Relaxed structures: Cr3Te4

In Cr3Te4, every Te atom was replaced by S or Se. Each began in the structure of Cr3Te4, and the atoms and the lattice relaxed within its symmetry.

Cr3S4 (C2/m), spin-polarized, not the ground state, relaxed in PBE:
{"group": "C2/m", "cell": {"a": 12.633, "b": 3.46, "c": 6.068, "beta": 117.08}, "sites": [["Cr", "2a", 0, 0, 0], ["Cr", "4i", 0.2358, 0.5, 0.7192], ["S", "4i", 0.1251, 0, 0.4478], ["S", "4i", 0.1339, 0.5, 0.9798]]}

Cr3Se4 (C2/m), held on the lattice of Cr3Te4, spin-polarized, relaxed in PBE:
{"group": "C2/m", "cell": {"a": 14.105, "b": 4.0, "c": 6.971, "beta": 118.23}, "sites": [["Cr", "2a", 0, 0, 0], ["Cr", "4i", 0.2383, 0.5, 0.7152], ["Se", "4i", 0.1369, 0, 0.4523], ["Se", "4i", 0.1391, 0.5, 0.9943]]}
